MnCuSn (Pnma)

This crystal was derived from MnFeGa (Pnma) by replacing Ga by Sn, then replacing Fe by Cu.

How was it computed?
The geometry is from r2SCAN (our DFT code, 500 eV cutoff) under symmetry constraints. Values from PBEsol (our DFT code) and the machine-learned potential PET-OMat-S follow a separate relaxation.

Computing times, on virtual CPUs of a shared AMD EPYC server
Method | k-points | One run
r2SCAN (our DFT code) | 6×8×4 | 2.8 min on 2 CPUs
r2SCAN (VASP) | 6×8×4 | not given
PBEsol (our DFT code) | 6×8×4 | 92 s on 2 CPUs
r2SCAN (our DFT code, second run) | 6×8×4 | 86 s on 2 CPUs
PET-OMat-S | n/a | under 1 s on 1 CPU
PBEsol+DMFT (w2dynamics) | 8×8×4 | not given
One run is the wall time to compute the 12-atom cell from scratch, at fixed geometry with those k-points, plus any analysis of its bands, orbitals and charges, which differs between methods. DMFT's k-points and times are for primitive cells, which can have fewer atoms, and one run covers its bands and all the iterations of its loop.

r2SCAN tends to overstate a metal's moments. The formation energy's elemental references include antiferromagnetic fcc Mn. Bulk MnCuSn was computed with parallel spins. At its relaxed geometry under PBEsol, the lower of two antiparallel starts ends within 15 meV per magnetic atom, so the true order is left open. That test may not hold for r2SCAN, which finds much larger moments.

Where are the atoms?
The crystal is orthorhombic (Pnma). Its primitive cell in POSCAR format:
MnCuSn
1.0
4.9707 0 0
0 4.244 0
0 0 9.4073
Mn Cu Sn
4 4 4
Direct
0.7126 0.25 0.6725
0.2874 0.75 0.3275
0.7874 0.75 0.1725
0.2126 0.25 0.8275
0.6453 0.25 0.9971
0.3547 0.75 0.0029
0.8547 0.75 0.4971
0.1453 0.25 0.5029
0.65 0.25 0.362
0.35 0.75 0.638
0.85 0.75 0.862
0.15 0.25 0.138

What does the calculation predict?
Formation energy (eV/atom): r2SCAN gives 0.071, PBEsol gives 0.159, PET-OMat-S gives 0.130
Spin moment per atom (μB): r2SCAN gives 1.25, PBEsol gives 1.08
Volume per atom (Å³): r2SCAN gives 16.54, PBEsol gives 15.44, PET-OMat-S gives 16.58
Bulk modulus (GPa): PBEsol gives 104, PET-OMat-S gives 72

It has no band gap in r2SCAN. The hybrid HSE06 in our DFT code has no result, as its relaxation didn't settle in 14 steps. Dynamical mean-field theory (PBEsol+DMFT in w2dynamics; U = 6 eV and J = 0.76 eV on Mn d) describes the paramagnet at 600 K. Such results depend on U and J. The paramagnet is a bad metal, in which d electrons of Mn scatter too strongly to form quasiparticles, so it has no mass enhancement. It has unscreened d moments of up to 3.4 μB.

What is known of its stability?
At 0 K, PBEsol finds no imaginary vibration at the zone centre. In r2SCAN it is unstable against its elements.